Computed properties of InGa4P3Sb2 (Cm)

InGa4P3Sb2 was derived from InGa4As3Sb2 (Cm; itself made from GaAs by substitution) by replacing As by P.

How was it computed?
PBEsol: plane-wave DFT (VASP), gave the structure
SevenNet-0: machine-learned potential, relaxed for itself
r2SCAN: meta-GGA DFT (VASP), at the PBEsol geometry

Computing times, on virtual CPUs of a shared server
Method | k-points | One run
PBEsol (VASP) | 8×8×8 | 4.4 min on 12 CPUs
r2SCAN (VASP) | 8×8×8 | 4.3 min on 16 CPUs
SevenNet-0 | n/a | under 1 s on 1 CPU
One run is the wall time to compute the 10-atom cell from scratch, at fixed geometry with those k-points, plus any analysis of its bands, orbitals and charges, which differs between methods.

The formation energy's elemental references include orthorhombic P.

Where are the atoms?
The crystal is monoclinic (Cm). Its primitive cell in POSCAR format:
InGa4P3Sb2
1.0
0 -4.0953 0
-6.7622 2.0476 -0.0067
-1.8528 2.0476 -8.7456
Ga P In Sb
4 3 1 2
Direct
0.999 0.0311 0.967
0.1865 0.585 0.7881
0.8164 0.4077 0.225
0.397 0.1927 0.6013
0.9931 0.2576 0.7286
0.2094 0.8505 0.5683
0.3968 0.4296 0.364
0.6011 0.7849 0.4174
0.6007 0.0627 0.1388
0.8 0.6483 0.9516

In has 3 P at 2.54 to 2.55 and 1 Sb at 2.79 Å.

What does the calculation predict?
Property | Method and value
Band gap (eV) | PBEsol gives 0.32, r2SCAN gives 0.77
Formation energy (eV/atom) | PBEsol gives −0.214, SevenNet-0 gives −0.234
Volume per atom (Å³) | PBEsol gives 24.21, SevenNet-0 gives 25.01
Bulk modulus (GPa) | SevenNet-0 gives 52
Harmonic-mean electron mass (m_e) | PBEsol gives 0.043
Harmonic-mean hole mass (m_e) | PBEsol gives 0.08

In PBEsol the gap is direct; the valence edge is mainly Sb p and P p; the conduction edge is mainly Ga s and P s.

What is known of its stability?
At 0 K, SevenNet-0 finds no imaginary vibration in a supercell of 80 atoms.